Relaxed structures: Al2O3

Films of Al2O3 were cut with (001), (010) or (110) faces. Each has the bulk's composition, and bare surfaces. The in-plane lattice was held at the bulk's, and all atoms relaxed.

The (001) surface of Al2O3 (C2/c), 11.6 Å film, relaxed in HSE06:
25
Lattice="5.2251 -0.0112 0 -2.1028 4.7833 0 0 0 23.8838" pbc="T T F"
O 3.174 1.974 6.66
Al 3.54 3.539 7.005
O 2.451 4.716 7.577
O -0.326 4.316 7.671
Al 3.013 0.778 7.923
Al 0.461 0.45 8.935
O 1.778 1.596 9.091
O 4.133 1.171 9.693
O 3.459 3.932 10.132
Al 2.783 2.307 10.39
Al 4.277 0.042 11.187
O 1.491 3.209 11.419
O 2.919 1.243 11.942
O 0.067 0.734 12.465
Al 1.274 2.006 12.697
Al 3.949 1.545 13.494
O -0.059 2.826 13.752
O 2.367 2.326 14.19
O 3.699 0.339 14.793
Al 1.074 3.457 14.949
Al 2.455 1.143 15.961
O -0.294 4.295 16.213
O 1.063 2.217 16.307
Al -0.451 2.742 16.878
O 3.487 1.769 17.224

The (001) surface of Al2O3 (C2/c), 11.6 Å film, relaxed in PBEsol:
25
Lattice="5.2365 0 0 -2.0971 4.7982 0 0 0 23.8838" pbc="T T F"
O 3.236 1.947 6.659
Al 3.609 3.515 7.03
O 2.506 4.702 7.581
O -0.272 4.302 7.715
Al 3.065 0.765 7.947
Al 0.502 0.431 8.936
O 1.797 1.613 9.083
O 4.154 1.171 9.68
O 3.505 3.95 10.158
Al 2.802 2.325 10.386
Al 4.293 0.046 11.192
O 1.495 3.226 11.407
O 2.927 1.253 11.942
O 0.072 0.731 12.477
Al 1.274 2.022 12.692
Al 3.959 1.568 13.497
O -0.07 2.863 13.726
O 2.361 2.344 14.204
O 3.709 0.362 14.801
Al 1.048 3.5 14.948
Al 2.425 1.184 15.937
O -0.332 4.341 16.169
O 1.019 2.248 16.303
Al -0.51 2.783 16.854
O 3.439 1.814 17.225

The (001) surface of Al2O3 (C2/c), 11.6 Å film, relaxed in r2SCAN:
25
Lattice="5.2193 -0.0053 0 -2.0951 4.7803 0 0 0 23.8838" pbc="T T F"
O 3.212 1.948 6.673
Al 3.592 3.512 7.02
O 2.498 4.689 7.586
O -0.271 4.279 7.709
Al 3.052 0.759 7.946
Al 0.495 0.428 8.945
O 1.791 1.597 9.09
O 4.142 1.159 9.69
O 3.488 3.925 10.157
Al 2.79 2.306 10.39
Al 4.28 0.039 11.193
O 1.484 3.209 11.408
O 2.916 1.245 11.942
O 0.07 0.725 12.476
Al 1.265 2.012 12.69
Al 3.939 1.554 13.494
O -0.076 2.847 13.726
O 2.347 2.333 14.193
O 3.689 0.355 14.794
Al 1.043 3.48 14.939
Al 2.416 1.175 15.938
O -0.342 4.325 16.174
O 1.02 2.246 16.298
Al -0.497 2.778 16.864
O 3.442 1.798 17.21

The (110) surface of Al2O3 (C2/c), 9.3 Å film, relaxed in HSE06:
20
Lattice="5.0875 0.0036 0 -1.7912 4.9085 0 0 0 21.3372" pbc="T T F"
O 0.843 4.683 6.517
Al 2.262 4.326 7.374
O 0.004 0.812 7.455
Al -0.218 4.817 7.869
O 3.725 3.342 8.093
Al 0.215 2.078 8.672
O 1.254 3.58 8.727
O 1.792 1.19 9.085
Al 2.71 2.621 9.546
O 4.32 1.922 10.109
O 2.566 3.186 11.228
Al 4.176 2.487 11.791
O 0.006 3.915 12.252
O 0.545 1.524 12.61
Al 1.583 3.026 12.665
O 3.161 1.766 13.244
Al 2.017 0.288 13.468
O 1.794 4.292 13.882
Al 4.624 0.782 13.963
O 0.956 0.422 14.82

The (110) surface of Al2O3 (C2/c), 9.3 Å film, relaxed in PBEsol:
20
Lattice="5.1011 0 0 -1.7995 4.9176 0 0 0 21.3372" pbc="T T F"
O 0.834 4.681 6.49
O 0.007 0.813 7.423
Al 2.261 4.326 7.356
Al -0.22 4.824 7.861
O 3.73 3.335 8.082
Al 0.2 2.083 8.654
O 1.247 3.597 8.73
O 1.782 1.192 9.085
Al 2.706 2.627 9.549
O 4.321 1.907 10.103
O 2.58 3.204 11.234
Al -0.907 2.485 11.789
O 0.017 3.919 12.253
O 0.552 1.515 12.607
Al 1.599 3.029 12.683
O 3.171 1.777 13.256
Al 2.019 0.287 13.476
O 1.792 4.298 13.914
Al 4.639 0.785 13.981
O 0.965 0.43 14.847

The (110) surface of Al2O3 (C2/c), 9.3 Å film, relaxed in r2SCAN:
20
Lattice="5.0907 -0.0046 0 -1.8003 4.899 0 0 0 21.3372" pbc="T T F"
O 0.83 4.674 6.512
O 0.005 0.811 7.444
Al 2.252 4.309 7.367
Al -0.226 4.803 7.872
O 3.718 3.32 8.094
Al 0.203 2.069 8.673
O 1.243 3.574 8.73
O 1.782 1.18 9.096
Al 2.702 2.612 9.55
O 4.312 1.894 10.11
O 2.57 3.189 11.227
Al 4.18 2.472 11.788
O 0.01 3.909 12.241
O 0.549 1.515 12.608
Al 1.588 3.02 12.664
O 3.164 1.764 13.243
Al 2.018 0.286 13.465
O 1.786 4.277 13.893
Al 4.629 0.775 13.97
O 0.961 0.415 14.825
